Relaxed structures: MoSSe

Biaxial strain was applied to a sheet of MoSSe in its plane. Positive strain is tensile. Only the atoms relaxed in the strained cells.

A sheet of MoSSe, relaxed in WC (Quantum ESPRESSO):
6
Lattice="5.5544 0 0 0 3.2111 0 0 0 16.3765" pbc="T T F"
Se 3.706 0 6.504
S 0.923 1.606 6.641
Mo 0.03 0 8.187
Mo 2.747 1.606 8.187
S 0.923 1.606 9.732
Se 3.706 0 9.87

A sheet of MoSSe, relaxed in SCAN (VASP):
6
Lattice="5.5969 0 0 0 3.2401 0 0 0 16.3765" pbc="T T F"
Se 3.734 0 6.514
S 0.929 1.62 6.648
Mo 0.032 0 8.187
Mo 2.768 1.62 8.187
S 0.929 1.62 9.725
Se 3.734 0 9.859

A sheet of MoSSe, -3% biaxial strain in its plane, relaxed in r2SCAN (VASP):
6
Lattice="5.4563 0 0 0 3.1533 0 0 0 16.3765" pbc="T T F"
Se 3.64 0 6.474
S 0.908 1.577 6.621
Mo 0.023 0 8.187
Mo 2.704 1.577 8.187
S 0.908 1.577 9.752
Se 3.64 0 9.899

A sheet of MoSSe, -3% biaxial strain in its plane, relaxed in PBEsol (VASP):
6
Lattice="5.3757 0 0 0 3.1077 0 0 0 16.3765" pbc="T T F"
Se 3.586 0 6.461
S 0.894 1.554 6.614
Mo 0.021 0 8.187
Mo 2.667 1.554 8.187
S 0.894 1.554 9.759
Se 3.586 0 9.912

A sheet of MoSSe, -3% biaxial strain in its plane, relaxed in SCAN (VASP):
6
Lattice="5.4291 0 0 0 3.1424 0 0 0 16.3765" pbc="T T F"
Se 3.622 0 6.474
S 0.903 1.571 6.617
Mo 0.023 0 8.187
Mo 2.692 1.571 8.187
S 0.903 1.571 9.756
Se 3.622 0 9.899

A sheet of MoSSe, -1.5% biaxial strain in its plane, relaxed in r2SCAN (VASP):
6
Lattice="5.5407 0 0 0 3.202 0 0 0 16.3765" pbc="T T F"
Se 3.696 0 6.495
S 0.921 1.601 6.635
Mo 0.028 0 8.187
Mo 2.742 1.601 8.187
S 0.921 1.601 9.738
Se 3.696 0 9.879

A sheet of MoSSe, -1.5% biaxial strain in its plane, relaxed in PBEsol (VASP):
6
Lattice="5.4589 0 0 0 3.1558 0 0 0 16.3765" pbc="T T F"
Se 3.642 0 6.483
S 0.908 1.578 6.629
Mo 0.025 0 8.187
Mo 2.704 1.578 8.187
S 0.908 1.578 9.744
Se 3.642 0 9.89

A sheet of MoSSe, -1.5% biaxial strain in its plane, relaxed in SCAN (VASP):
6
Lattice="5.5131 0 0 0 3.191 0 0 0 16.3765" pbc="T T F"
Se 3.678 0 6.494
S 0.916 1.596 6.632
Mo 0.027 0 8.187
Mo 2.73 1.596 8.187
S 0.916 1.596 9.741
Se 3.678 0 9.879

A sheet of MoSSe, +1.5% biaxial strain in its plane, relaxed in r2SCAN (VASP):
6
Lattice="5.7094 0 0 0 3.2995 0 0 0 16.3765" pbc="T T F"
Se 3.809 0 6.533
S 0.949 1.65 6.662
Mo 0.038 0 8.187
Mo 2.816 1.65 8.187
S 0.949 1.65 9.711
Se 3.809 0 9.84

A sheet of MoSSe, +1.5% biaxial strain in its plane, relaxed in PBEsol (VASP):
6
Lattice="5.6251 0 0 0 3.2519 0 0 0 16.3765" pbc="T T F"
Se 3.753 0 6.523
S 0.935 1.626 6.657
Mo 0.035 0 8.187
Mo 2.777 1.626 8.187
S 0.935 1.626 9.716
Se 3.753 0 9.85

A sheet of MoSSe, +1.5% biaxial strain in its plane, relaxed in SCAN (VASP):
6
Lattice="5.681 0 0 0 3.2882 0 0 0 16.3765" pbc="T T F"
Se 3.79 0 6.533
S 0.943 1.644 6.662
Mo 0.039 0 8.187
Mo 2.806 1.644 8.187
S 0.943 1.644 9.711
Se 3.79 0 9.84

A sheet of MoSSe, +3% biaxial strain in its plane, relaxed in r2SCAN (VASP):
6
Lattice="5.7938 0 0 0 3.3483 0 0 0 16.3765" pbc="T T F"
Se 3.866 0 6.55
S 0.963 1.674 6.674
Mo 0.043 0 8.187
Mo 2.854 1.674 8.187
S 0.963 1.674 9.699
Se 3.866 0 9.823

A sheet of MoSSe, +3% biaxial strain in its plane, relaxed in PBEsol (VASP):
6
Lattice="5.7082 0 0 0 3.2999 0 0 0 16.3765" pbc="T T F"
Se 3.809 0 6.542
S 0.948 1.65 6.671
Mo 0.04 0 8.187
Mo 2.814 1.65 8.187
S 0.948 1.65 9.703
Se 3.809 0 9.831

A sheet of MoSSe, +3% biaxial strain in its plane, relaxed in WC (Quantum ESPRESSO):
6
Lattice="5.7212 0 0 0 3.3074 0 0 0 16.3765" pbc="T T F"
Se 3.818 0 6.542
S 0.95 1.654 6.669
Mo 0.04 0 8.187
Mo 2.82 1.654 8.187
S 0.95 1.654 9.705
Se 3.818 0 9.831

A sheet of MoSSe, +3% biaxial strain in its plane, relaxed in SCAN (VASP):
6
Lattice="5.765 0 0 0 3.3368 0 0 0 16.3765" pbc="T T F"
Se 3.847 0 6.551
S 0.958 1.668 6.674
Mo 0.038 0 8.187
Mo 2.841 1.668 8.187
S 0.958 1.668 9.699
Se 3.847 0 9.822
